Crystal record: SnSi3O6 (R3)

SnSi3O6 was built from Sn2O3 (R-3) by replacing 75% of the Sn by Ge in an ordered pattern, then replacing Ge by Si.

The geometry is from r2SCAN+rVV10 (VASP, 520 eV cutoff) under symmetry constraints. Single-point runs followed with the hybrid HSE06 (VASP). Values from rev-vdW-DF2 (VASP) follow a separate relaxation.

Computing times, on virtual CPUs of a shared Intel Xeon server
Method | k-points | One run
r2SCAN+rVV10 (VASP) | 6×6×6 | not given
rev-vdW-DF2 (VASP) | 6×6×6 | not given
SCAN (GPAW) | 6×6×6 | 19 min on 2 CPUs
DD-PBE0 (VASP) | 4×4×4 | not given
HSE06 (VASP) | 3×3×3 | not given
One run is the wall time to compute the 10-atom cell from scratch, at fixed geometry with those k-points, plus any analysis of its bands, orbitals and charges, which differs between methods. One run of DD-PBE0 (VASP) leaves out the run for its permittivity. Semilocal runs correct the energies, forces and stresses of HSE06 (VASP) for a coarse k-mesh, and a single run's time leaves them out.

The HSE06 k-mesh is coarse, which can put its gap about 0.05 eV off.

The crystal is trigonal (R3). Its primitive cell in JSON:
{"lattice_angstrom": [[-4.8324, 0.0, 0.0], [2.4162, -4.1849, 0.0], [2.4162, 1.395, 6.2885]], "species": ["O", "O", "O", "O", "O", "O", "Si", "Si", "Si", "Sn"], "fractional": [[0.5404, 0.9045, 0.8356], [0.4234, 0.02, 0.1654], [0.1997, 0.2952, 0.8356], [0.762, 0.742, 0.1654], [0.9311, 0.6359, 0.8356], [0.1455, 0.4035, 0.1654], [0.7922, 0.8961, 0.6882], [0.207, 0.1035, 0.3105], [0.335, 0.6675, 0.0025], [0.6638, 0.3319, 0.9956]]}

At 0 K, rev-vdW-DF2 finds no imaginary vibration at the zone centre.

Property | Method and value
Band gap (eV) | r2SCAN+rVV10 gives 1.84, HSE06 gives 2.58, rev-vdW-DF2 gives 1.62
Formation energy (eV/atom) | r2SCAN+rVV10 gives −1.898, rev-vdW-DF2 gives −1.848
Volume per atom (Å³) | r2SCAN+rVV10 gives 12.72, rev-vdW-DF2 gives 13.15
Bulk modulus (GPa) | r2SCAN+rVV10 gives 65, rev-vdW-DF2 gives 54

In r2SCAN+rVV10 the gap is indirect; the valence edge is mainly Si s, O p and Si p; the conduction edge is mainly Sn s, O p and Si p.